Trigonal Pb8S3Se4Te from first principles

Pb8S3Se4Te was modelled from Ge8S3Se4Te (R3m; itself made from GeSe by substitution) by replacing Ge by Pb.

The DFT code relaxed the cell in r2SCAN, with the DFT code's soft PAW datasets, plane waves to 500 eV, Gaussian smearing of 0.1 eV. That geometry also served for the hybrid HSE06. A copy was also relaxed with PBEsol.

Computing times, on virtual CPUs of a shared AMD EPYC server
Method | k-points | One run
r2SCAN | 7×7×7 | 2.8 min on 4 CPUs
PBEsol | 7×7×7 | 2.9 min on 2 CPUs
HSE06 | 4×4×4 | 1.9 min on 8 CPUs
PBE0 | 4×4×4 | 1.7 min on 8 CPUs
One run is the wall time to compute the 16-atom cell from scratch, at fixed geometry with those k-points, plus any analysis of its bands, orbitals and charges, which differs between methods.

Spin-orbit coupling is left out of the properties listed below, though the crystal holds Pb and Te. The formation energy's elemental references include the S8 molecule.

The crystal is trigonal (R3m). Its primitive cell in extended XYZ format, in Å:
16
Lattice="2.173 3.7638 0 -2.173 3.7638 0 0 -2.5092 28.3757" pbc="T T T"
S 0 5.018 1.862
S 0 5.018 12.381
S 0 2.509 19.308
Pb 0 0 0.226
Pb 0 2.509 3.554
Pb 0 5.018 7.147
Pb 0 0 10.74
Pb 0 2.509 14.071
Pb 0 5.018 17.665
Pb 0 0 20.983
Pb 0 2.509 25.021
Se 0 0 5.328
Se 0 2.509 8.919
Se 0 0 15.848
Se 0 0 26.781
Te 0 5.018 22.983

Property | Method and value
Band gap (eV) | r2SCAN gives 0.71, HSE06 gives 0.84, PBEsol gives 0.24
Formation energy (eV/atom) | r2SCAN gives −0.655, PBEsol gives −0.521
Volume per atom (Å³) | r2SCAN gives 29.01, PBEsol gives 27.91
Bulk modulus (GPa) | PBEsol gives 55
Shear modulus (GPa) | PBEsol gives 31
Debye temperature from elasticity (K) | PBEsol gives 211

In r2SCAN the valence edge is mainly Se p and Pb s; the conduction edge is mainly Pb p. PBE0 typically makes a semiconductor's gap 0.5 eV too wide. The hybrid PBE0 in a DFT program disagrees on the band gap, giving 1.39 eV.

The polar vibrations of monochalcogenides of Ge, Sn or Pb are sensitive to the pseudopotential, the basis and, with a narrow gap or none, the k-mesh. Under one functional, two programs can differ on them by tens of cm⁻¹, and even on whether the cell is stable, so a difference between methods needn't come from the functional. At 0 K, r2SCAN finds no imaginary vibration at the zone centre.